Relaxed structures: IrCo6

Films of IrCo6 with (100) faces were cut to different thicknesses. Each has the bulk's composition, and bare surfaces. Indices refer to the conventional cell of the ordered crystal (C2/m). On the cubic axes of the simpler crystal in which Co and Ir aren't told apart, (100) is of the type {221}. The in-plane lattice was held at the bulk's, and all atoms relaxed.

The (100) surface of IrCo6 (C2/m), 4.1 Å film, spin-polarized, relaxed in PBEsol (VASP):
7
Lattice="2.5304 0 0 0 7.3811 0 0 0 16.5588" pbc="T T F"
Co 0 0.983 6.612
Co 1.265 2.887 7.194
Co 0 4.893 7.713
Ir 1.265 7.015 8.279
Co 0 1.756 8.845
Co 1.265 3.762 9.365
Co 0 5.666 9.947

The (100) surface of IrCo6 (C2/m), 8.2 Å film, spin-polarized, relaxed in PBEsol (VASP):
14
Lattice="2.5304 0 0 0 7.3811 0 0 0 20.6785" pbc="T T F"
Co 0 1.047 6.59
Co 1.265 2.934 7.216
Co 0 4.89 7.775
Ir 1.265 6.991 8.172
Co 0 1.757 8.876
Co 1.265 3.767 9.464
Co 0 5.785 10.081
Co 1.265 0.497 10.598
Co 0 2.515 11.215
Co 1.265 4.525 11.802
Ir 0 6.672 12.506
Co 1.265 1.392 12.903
Co 0 3.348 13.463
Co 1.265 5.235 14.089

The (100) surface of IrCo6 (C2/m), 12.4 Å film, spin-polarized, relaxed in PBEsol (VASP):
21
Lattice="2.5304 0 0 0 7.3811 0 0 0 24.7981" pbc="T T F"
Co 0 1.051 6.581
Co 1.265 2.93 7.214
Co 0 4.88 7.769
Ir 1.265 6.991 8.16
Co 0 1.757 8.874
Co 1.265 3.743 9.487
Co 0 5.756 10.039
Co 1.265 0.51 10.581
Co 0 2.521 11.242
Co 1.265 4.526 11.813
Ir 0 6.648 12.399
Co 1.265 1.39 12.985
Co 0 3.395 13.556
Co 1.265 5.406 14.217
Co 0 0.16 14.759
Co 1.265 2.173 15.311
Co 0 4.159 15.924
Ir 1.265 6.306 16.638
Co 0 1.036 17.029
Co 1.265 2.986 17.584
Co 0 4.865 18.217
